Crystal record: BaVO2 (R-3m)

This crystal was built from CaVO2 (R-3m) by replacing Ca by Ba.

How was it computed?
We optimised the atoms and lattice with plane-wave r2SCAN in our DFT code, keeping the symmetry. We then ran PBEsol+SOC (VASP) on the result. For comparison we relaxed it with PBEsol (our DFT code) and the machine-learned potential CHGNet 0.3.0.

Computing times, on virtual CPUs of a shared AMD EPYC server
Method | k-points | One run
r2SCAN (our DFT code) | 14×14×14 | 2.1 min on 1 CPU
PBEsol (our DFT code) | 14×14×14 | 78 s on 1 CPU
PBEsol+SOC (VASP) | 14×14×14 | not given
LAK (VASP) | 14×14×14 | not given
MS-B86bl (VASP) | 14×14×14 | not given
HSE06 (our DFT code) | 11×11×11 | 68 s on 8 CPUs
HSEsol (our DFT code) | 11×11×11 | 56 s on 8 CPUs
CHGNet 0.3.0 | n/a | under 1 s on 1 CPU
PBEsol+DMFT (w2dynamics) | 16×16×16 | not given
One run is the wall time to compute the 4-atom cell from scratch, at fixed geometry with those k-points, plus any analysis of its bands, orbitals and charges, which differs between methods. DMFT's k-points and times are for primitive cells, which can have fewer atoms, and one run covers its bands and all the iterations of its loop.

r2SCAN tends to overstate a metal's moments. r2SCAN often misses the gap of magnetic compounds like this one. The Fermi velocity is from interpolated bands, which at times puts it 10 to 20% too low. The density of states is a broadened average over interpolated bands, and can be 20% or more from the value at the Fermi level itself. Bulk BaVO2 was computed with parallel spins. At its relaxed geometry under PBEsol, the lower of two antiparallel starts ends about 105 meV per magnetic atom lower, so the moment, gap and stability given are not the ground state's. That test may not hold for r2SCAN, which finds much larger moments.

Where are the atoms?
Trigonal, R-3m (No. 166, hexagonal axes), with a = 3.416 Å, c = 16.830 Å
O 6c (0, 0, 0.2265)
Ba 3a (0, 0, 0)
V 3b (0, 0, 1/2)

What does the calculation predict?
Property | r2SCAN | PBEsol | PBEsol+SOC | CHGNet 0.3.0
Formation energy (eV/atom) | −2.296 | −2.018 | n/a | n/a
Spin moment per atom (μB) | 0.71 | 0.56 | 0.63 | n/a
Volume per atom (Å³) | 14.18 | 13.32 | n/a | 15.10
Bulk modulus (GPa) | n/a | n/a | n/a | 97
Density of states at E_F (states/eV per atom) | 1.02 | 1.23 | 1.11 | n/a
Highest phonon at Γ (cm⁻¹) | 417 | 424 | n/a | 425
Mean Fermi velocity (10⁵ m/s) | 0.7 | 1.2 | n/a | n/a

It has no band gap in r2SCAN, and the states at the Fermi level are mainly V d. Dynamical mean-field theory (PBEsol+DMFT in w2dynamics; U = 5.8 eV and J = 0.64 eV on V d; a static U of 8 eV on O p) describes the paramagnet at 600 K. Such results depend on U and J, and a gap is typically 0.6 eV off. The paramagnet is an insulator, whose states are 88% V d just below the gap and 11% just above. It has a gap of about 2.1 eV and unscreened d moments of up to 2.9 μB.

What is known of its stability?
At 0 K, r2SCAN finds no imaginary vibration at the zone centre.